TiCoNi2 (I4/mmm)

This crystal was derived from TaCoNi2 (Amm2) by relaxing it anew from a structure of space group I4/mmm, then replacing Ta by Ti.

The geometry is from PBEsol (Quantum ESPRESSO, 50 Ry cutoff) under symmetry constraints. Single-point runs followed with OFR2 (VASP). Values from the machine-learned potential SevenNet-l3i5 and r2SCAN (VASP) follow a separate relaxation.

Computing times, on virtual CPUs of a shared Intel Xeon server
Method | k-points | One run
PBEsol (Quantum ESPRESSO) | 15×15×15 | 3.4 min on 16 CPUs
r2SCAN (VASP) | 15×15×15 | not given
OFR2 (VASP) | 15×15×15 | not given
SevenNet-l3i5 | n/a | under 1 s on 1 CPU
PBEsol+DMFT (w2dynamics) | 20×20×20 | not given
One run is the wall time to compute the 4-atom cell from scratch, at fixed geometry with those k-points, plus any analysis of its bands, orbitals and charges, which differs between methods. DMFT's k-points and times are for primitive cells, which can have fewer atoms, and one run covers its bands and all the iterations of its loop.

The Fermi velocity is from interpolated bands, which at times puts it 10 to 20% too low. OFR2 is an orbital-free form of r2SCAN, made for metals, which takes the density's Laplacian in place of the kinetic energy density. The density of states is a broadened average over interpolated bands, and can be 20% or more from the value at the Fermi level itself. Bulk TiCoNi2 was computed with parallel spins. At its relaxed geometry under PBEsol, one antiparallel start ends about 85 meV per magnetic atom higher, and no other order was tried.

The crystal is tetragonal (I4/mmm). Its primitive cell in extended XYZ format, in Å:
4
Lattice="-1.7549 1.7549 3.6654 1.7549 -1.7549 3.6654 1.7549 1.7549 -3.6654" pbc="T T T"
Co 0 0 3.665
Ni 0 1.755 1.833
Ni 1.755 0 1.833
Ti 0 0 0

Property | PBEsol | SevenNet-l3i5 | r2SCAN | OFR2
Formation energy (eV/atom) | −0.349 | −0.391 | −0.332 | n/a
Spin moment per atom (μB) | 0.34 | n/a | 0.39 | 0.35
Volume per atom (Å³) | 11.29 | 11.69 | 11.60 | n/a
Bulk modulus (GPa) | n/a | 171 | n/a | n/a
Density of states at E_F (states/eV per atom) | 0.88 | n/a | 0.42 | 0.57
Mean Fermi velocity (10⁵ m/s) | 2.1 | n/a | 3.8 | 2.8

It has no band gap in PBEsol, and the states at the Fermi level are mainly Co d and Ni d. Dynamical mean-field theory (PBEsol+DMFT in w2dynamics; U = 7.3 eV and J = 0.88 eV on Co d; U = 8.5 eV and J = 0.93 eV on Ni d; U = 3.7 eV and J = 0.57 eV on Ti d) describes the paramagnet at 600 K. Such results depend on U and J. The paramagnet is a Fermi liquid. It has a mass enhancement of 1.7 and no large unscreened d moment.

At 0 K, SevenNet-l3i5 finds no imaginary vibration in a supercell of 32 atoms.